Relaxed structures: Zr3Ir2RhGa3

Films of Zr3Ir2RhGa3 with (10-10) faces were cut to different thicknesses. Each has the bulk's composition, and bare surfaces. Indices refer to the conventional cell of the ordered crystal (P-62m). The in-plane lattice was held at the bulk's, and all atoms relaxed.

The (10-10) surface of Zr3Ir2RhGa3 (P-62m), 6.2 Å film, relaxed in r2SCAN:
9
Lattice="7.211 0 0 0 3.4112 0 0 0 17.949" pbc="T T F"
Zr 5.123 0 6.699
Ir 7.152 1.706 7.021
Ga 2.579 1.706 7.216
Zr 0.742 0 8.975
Rh 3.682 0 8.975
Ga 5.531 1.706 8.975
Ga 2.579 1.706 10.733
Ir 7.152 1.706 10.928
Zr 5.123 0 11.25

The (10-10) surface of Zr3Ir2RhGa3 (P-62m), 6.2 Å film, relaxed in PBEsol:
9
Lattice="7.1758 0 0 0 3.3766 0 0 0 17.949" pbc="T T F"
Zr 5.1 0 6.71
Ir 7.127 1.688 7.025
Ga 2.569 1.688 7.181
Zr 0.74 0 8.975
Rh 3.637 0 8.975
Ga 5.497 1.688 8.975
Ga 2.569 1.688 10.768
Ir 7.127 1.688 10.924
Zr 5.1 0 11.239

The (10-10) surface of Zr3Ir2RhGa3 (P-62m), 12.4 Å film, relaxed in r2SCAN:
18
Lattice="7.211 0 0 0 3.4112 0 0 0 24.1638" pbc="T T F"
Zr 5.097 0 6.748
Ga 2.566 1.706 7.022
Ir 7.16 1.706 6.993
Zr 0.735 0 8.926
Rh 3.62 0 8.952
Ga 5.514 1.706 9.056
Ga 2.674 1.706 10.611
Ir 0.019 1.706 11.024
Zr 5.066 0 11.497
Zr 1.46 0 12.666
Ir 3.625 1.706 13.14
Ga 6.28 1.706 13.553
Ga 1.908 1.706 15.108
Rh 0.014 0 15.212
Zr 4.34 0 15.238
Ga 6.171 1.706 17.142
Ir 3.554 1.706 17.171
Zr 1.491 0 17.416

The (10-10) surface of Zr3Ir2RhGa3 (P-62m), 12.4 Å film, relaxed in PBEsol:
18
Lattice="7.1758 0 0 0 3.3766 0 0 0 24.1638" pbc="T T F"
Zr 5.089 0 6.768
Ir 7.134 1.688 7.014
Ga 2.558 1.688 7.06
Zr 0.731 0 8.946
Rh 3.597 0 8.959
Ga 5.491 1.688 9.065
Ga 2.65 1.688 10.623
Ir 0.014 1.688 11.035
Zr 5.029 0 11.486
Zr 1.441 0 12.678
Ir 3.602 1.688 13.129
Ga 6.238 1.688 13.541
Ga 1.903 1.688 15.098
Rh 0.009 0 15.205
Zr 4.319 0 15.218
Ir 3.546 1.688 17.149
Ga 6.146 1.688 17.103
Zr 1.501 0 17.396

The (10-10) surface of Zr3Ir2RhGa3 (P-62m), 18.6 Å film, relaxed in r2SCAN:
27
Lattice="7.211 0 0 0 3.4112 0 0 0 30.3786" pbc="T T F"
Zr 5.099 0 6.729
Ga 2.559 1.706 7.015
Ir 7.157 1.706 6.98
Zr 0.728 0 8.921
Rh 3.618 0 8.935
Ga 5.514 1.706 9.037
Ga 2.651 1.706 10.594
Ir 0.008 1.706 11.015
Zr 5.049 0 11.469
Zr 1.459 0 12.686
Ir 3.618 1.706 13.113
Ga 6.278 1.706 13.525
Rh 0.007 0 15.189
Zr 4.342 0 15.189
Ga 1.92 1.706 15.189
Ga 6.278 1.706 16.854
Ir 3.618 1.706 17.266
Zr 1.459 0 17.693
Zr 5.049 0 18.91
Ir 0.008 1.706 19.364
Ga 2.651 1.706 19.785
Ga 5.514 1.706 21.342
Rh 3.618 0 21.444
Zr 0.728 0 21.458
Ga 2.559 1.706 23.364
Ir 7.157 1.706 23.399
Zr 5.099 0 23.65

The (10-10) surface of Zr3Ir2RhGa3 (P-62m), 18.6 Å film, relaxed in PBEsol:
27
Lattice="7.1758 0 0 0 3.3766 0 0 0 30.3786" pbc="T T F"
Zr 5.092 0 6.764
Ir 7.133 1.688 7.015
Ga 2.552 1.688 7.063
Zr 0.726 0 8.954
Rh 3.596 0 8.955
Ga 5.492 1.688 9.062
Ga 2.632 1.688 10.619
Ir 0.006 1.688 11.039
Zr 5.014 0 11.477
Zr 1.444 0 12.708
Ir 3.594 1.688 13.119
Ga 6.238 1.688 13.526
Rh 0.003 0 15.189
Zr 4.327 0 15.189
Ga 1.915 1.688 15.189
Ga 6.238 1.688 16.853
Ir 3.594 1.688 17.259
Zr 1.444 0 17.671
Zr 5.014 0 18.902
Ir 0.006 1.688 19.34
Ga 2.632 1.688 19.76
Ga 5.492 1.688 21.316
Zr 0.726 0 21.425
Rh 3.596 0 21.424
Ga 2.552 1.688 23.315
Ir 7.133 1.688 23.363
Zr 5.092 0 23.614
